Relaxed structures: Si4Ge3Sn

One point defect at a time was put into Si4Ge3Sn: Sn vacancy; Ge-on-Sn antisite. The perfect cell has 32 atoms. Its lattice was held, and the atoms relaxed.

Si4Ge3Sn (Cm), relaxed in PBEsol (VASP):
{"group": "Cm", "cell": {"a": 14.804, "b": 3.987, "c": 6.884, "beta": 117.47}, "sites": [["Ge", "2a", 0.0269, 0.5, 0.199], ["Ge", "2a", 0.2195, 0, 0.9015], ["Ge", "2a", 0.4784, 0, 0.8051], ["Si", "2a", 0.0358, 0, 0.699], ["Si", "2a", 0.2099, 0.5, 0.3594], ["Si", "2a", 0.282, 0.5, 0.1213], ["Si", "2a", 0.4662, 0.5, 0.3082], ["Sn", "2a", 0.2814, 0, 0.6067]]}

A neutral Sn vacancy in Si4Ge3Sn (Cm), 32-atom cell, relaxed in PBEsol (VASP):
31
Lattice="-3.211 -3.9875 6.0892 3.211 -3.9875 -6.0892 11.6446 -3.9875 6.0772" pbc="T T T"
Si 2.596 -3.987 -3.802
Ge 4.808 -3.987 -2.697
Si 8.115 -5.99 -2.281
Ge 1.041 -5.925 -0.853
Ge 1.041 -2.05 -0.853
Si 10.353 -7.975 0.345
Si 3.165 -5.446 0.372
Si 3.165 -2.529 0.372
Ge 6.194 -3.987 0.658
Ge 6.544 -7.975 0.92
Si 6.656 -5.913 2.169
Si -0.624 -3.987 2.265
Si 10.154 -7.975 2.672
Si 2.763 -5.927 2.699
Si 2.763 -2.047 2.699
Ge 8.895 -10.003 3.2
Ge 8.895 -5.947 3.2
Ge 1.505 -3.987 3.424
Si 12.335 -7.975 3.759
Si 4.904 -5.973 3.808
Ge 4.987 -7.975 5.216
Ge 5.053 -3.987 5.218
Sn 8.562 -9.953 5.79
Sn 8.562 -5.996 5.79
Sn 0.905 -3.987 5.981
Si 7.1 -7.975 6.465
Ge 10.918 -9.966 6.978
Ge 10.918 -5.983 6.978
Si 3.445 -6.049 8.258
Si 7.04 -7.975 8.819
Si 9.235 -7.975 9.938

A neutral Ge-on-Sn antisite in Si4Ge3Sn (Cm), 32-atom cell, relaxed in PBEsol (VASP):
32
Lattice="-3.211 -3.9875 6.0892 3.211 -3.9875 -6.0892 11.6446 -3.9875 6.0772" pbc="T T T"
Si 2.544 -3.987 -3.805
Ge 4.732 -3.987 -2.733
Si 8.129 -5.981 -2.286
Ge 0.908 -5.965 -0.871
Ge 0.908 -2.01 -0.871
Ge 4.306 -3.987 -0.287
Si 3.005 -5.893 0.347
Si 3.005 -2.082 0.347
Si 10.363 -7.975 0.36
Ge 6.618 -7.975 0.917
Ge 6.491 -3.987 0.859
Si 6.731 -5.965 2.241
Si -0.659 -3.987 2.268
Si 10.171 -7.975 2.682
Si 2.772 -5.973 2.694
Si 2.772 -2.002 2.694
Ge 8.941 -9.983 3.246
Ge 8.941 -5.967 3.246
Ge 1.538 -3.987 3.273
Si 12.331 -7.975 3.788
Si 4.918 -5.981 3.803
Ge 5.049 -7.975 5.212
Ge 5.09 -3.987 5.204
Sn 8.543 -9.963 5.804
Sn 8.543 -5.987 5.804
Sn 1.106 -3.987 5.82
Si 7.128 -7.975 6.458
Ge 10.853 -9.971 6.999
Ge 10.853 -5.979 6.999
Si 3.52 -5.997 8.33
Si 7 -7.975 8.789
Si 9.163 -7.975 9.902
